Relaxed structures: TeI

Biaxial strain was applied to a sheet of TeI in its plane. Positive strain is tensile. Only the atoms relaxed in the strained cells.

A sheet of TeI, relaxed in PBEsol (VASP):
16
Lattice="-0.017 9.7531 0 -8.1007 -0.0141 0 0 0 17.593" pbc="T T F"
I -6.078 1.198 6.526
I -6.084 4.654 6.511
I -2.034 5.085 6.511
I -2.04 8.541 6.526
Te -2.029 2.322 6.775
Te -6.088 7.417 6.775
Te -3.983 1.917 8.796
Te -0.074 1.924 8.796
Te -8.043 7.815 8.796
Te -4.135 7.822 8.796
Te -2.029 2.322 10.818
Te -6.088 7.417 10.818
I -6.078 1.198 11.067
I -6.084 4.654 11.082
I -2.034 5.085 11.082
I -2.04 8.541 11.067

A sheet of TeI, -1.5% biaxial strain in its plane, relaxed in PBEsol (VASP):
16
Lattice="-0.0168 9.6064 0 -7.983 -0.0139 0 0 0 17.593" pbc="T T F"
I -5.989 1.143 6.479
I -5.995 4.534 6.473
I -2.005 5.059 6.473
I -2.01 8.449 6.479
Te -2 2.297 6.769
Te -6 7.296 6.769
Te -3.939 1.901 8.796
Te -0.06 1.907 8.796
Te -7.94 7.685 8.796
Te -4.061 7.692 8.796
Te -2 2.297 10.824
Te -6 7.296 10.824
I -5.989 1.143 11.114
I -5.995 4.534 11.12
I -2.005 5.059 11.12
I -2.01 8.449 11.114

A sheet of TeI, -0.75% biaxial strain in its plane, relaxed in PBEsol (VASP):
16
Lattice="-0.0169 9.6796 0 -8.0438 -0.014 0 0 0 17.593" pbc="T T F"
I -6.035 1.171 6.504
I -6.041 4.593 6.493
I -2.02 5.072 6.493
I -2.026 8.495 6.504
Te -2.015 2.31 6.772
Te -6.046 7.356 6.772
Te -3.961 1.908 8.796
Te -0.068 1.915 8.796
Te -7.993 7.751 8.796
Te -4.1 7.757 8.796
Te -2.015 2.31 10.821
Te -6.046 7.356 10.821
I -6.035 1.171 11.089
I -6.041 4.593 11.1
I -2.02 5.072 11.1
I -2.026 8.495 11.089

A sheet of TeI, +0.75% biaxial strain in its plane, relaxed in PBEsol (VASP):
16
Lattice="-0.0171 9.8258 0 -8.1653 -0.0142 0 0 0 17.593" pbc="T T F"
I -6.126 1.228 6.548
I -6.132 4.716 6.526
I -2.05 5.095 6.526
I -2.056 8.583 6.548
Te -2.045 2.333 6.779
Te -6.137 7.479 6.779
Te -4.007 1.926 8.796
Te -0.082 1.932 8.796
Te -8.101 7.879 8.796
Te -4.175 7.886 8.796
Te -2.045 2.333 10.814
Te -6.137 7.479 10.814
I -6.126 1.228 11.045
I -2.056 8.583 11.045
I -6.132 4.716 11.067
I -2.05 5.095 11.067

A sheet of TeI, +1.5% biaxial strain in its plane, relaxed in PBEsol (VASP):
16
Lattice="-0.0173 9.899 0 -8.2261 -0.0144 0 0 0 17.593" pbc="T T F"
I -6.178 4.784 6.535
I -2.065 5.101 6.535
I -6.172 1.263 6.566
I -2.072 8.622 6.566
Te -2.061 2.339 6.782
Te -6.183 7.546 6.782
Te -4.031 1.935 8.796
Te -0.088 1.942 8.796
Te -8.155 7.943 8.796
Te -4.212 7.95 8.796
Te -2.061 2.339 10.811
Te -6.183 7.546 10.811
I -6.172 1.263 11.027
I -2.072 8.622 11.027
I -6.178 4.784 11.058
I -2.065 5.101 11.058
